Relaxed structures: MnIrGa2

A uniaxial stress strained MnIrGa2 along [100]. Positive strain is tensile. The atoms and the rest of the lattice relaxed, so that the only stress is the imposed one.

MnIrGa2 (P4/mmm), -1% uniaxial strain along [100], spin-polarized, relaxed in PBEsol (VASP):
{"group": "Pmmm", "cell": {"a": 2.845, "b": 2.871, "c": 6.534}, "sites": [["Ga", "2q", 0, 0, 0.2482], ["Ir", "1h", 0.5, 0.5, 0.5], ["Mn", "1f", 0.5, 0.5, 0]]}

MnIrGa2 (P4/mmm), -0.5% uniaxial strain along [100], spin-polarized, relaxed in PBEsol (VASP):
{"group": "Pmmm", "cell": {"a": 2.859, "b": 2.872, "c": 6.508}, "sites": [["Ga", "2q", 0, 0, 0.2481], ["Ir", "1h", 0.5, 0.5, 0.5], ["Mn", "1f", 0.5, 0.5, 0]]}

MnIrGa2 (P4/mmm), +0.5% uniaxial strain along [100], spin-polarized, relaxed in PBEsol (VASP):
{"group": "Pmmm", "cell": {"a": 2.875, "b": 2.888, "c": 6.457}, "sites": [["Ga", "2q", 0, 0, 0.248], ["Ir", "1h", 0.5, 0.5, 0.5], ["Mn", "1f", 0.5, 0.5, 0]]}

MnIrGa2 (P4/mmm), +1% uniaxial strain along [100], spin-polarized, relaxed in PBEsol (VASP):
{"group": "Pmmm", "cell": {"a": 2.876, "b": 2.902, "c": 6.431}, "sites": [["Ga", "2q", 0, 0, 0.2479], ["Ir", "1h", 0.5, 0.5, 0.5], ["Mn", "1f", 0.5, 0.5, 0]]}

MnIrGa2 (P4/mmm), +1% uniaxial strain along [100], other dimensions held, spin-polarized, relaxed in PBEsol (VASP):
{"group": "Pmmm", "cell": {"a": 2.873, "b": 2.902, "c": 6.482}, "sites": [["Ga", "2q", 0, 0, 0.2487], ["Ir", "1h", 0.5, 0.5, 0.5], ["Mn", "1f", 0.5, 0.5, 0]]}
